Relaxed structures: Au3Cu

In Au3Cu, every Cu atom was replaced by Pd or Ag. Each began in the structure of Au3Cu, and the atoms and the lattice relaxed within its symmetry.

Au3Cu (Pm-3m), relaxed in LDA (Quantum ESPRESSO):
{"group": "Pm-3m", "cell": {"a": 3.933}, "sites": [["Au", "3c", 0, 0.5, 0.5], ["Cu", "1a", 0, 0, 0]]}

Au3Pd (Pm-3m), relaxed in LDA (Quantum ESPRESSO):
{"group": "Pm-3m", "cell": {"a": 3.991}, "sites": [["Au", "3c", 0, 0.5, 0.5], ["Pd", "1a", 0, 0, 0]]}

Au3Pd (Pm-3m), held on the lattice of Au3Cu, relaxed in PBEsol (our DFT code):
{"group": "Pm-3m", "cell": {"a": 3.974}, "sites": [["Au", "3c", 0, 0.5, 0.5], ["Pd", "1a", 0, 0, 0]]}

Au3Pd (Pm-3m), held on the lattice of Au3Cu, relaxed in LDA (Quantum ESPRESSO):
{"group": "Pm-3m", "cell": {"a": 3.933}, "sites": [["Au", "3c", 0, 0.5, 0.5], ["Pd", "1a", 0, 0, 0]]}

Au3Pd (Pm-3m), held on the lattice of Au3Cu, relaxed in r2SCAN (our DFT code):
{"group": "Pm-3m", "cell": {"a": 4.011}, "sites": [["Au", "3c", 0, 0.5, 0.5], ["Pd", "1a", 0, 0, 0]]}
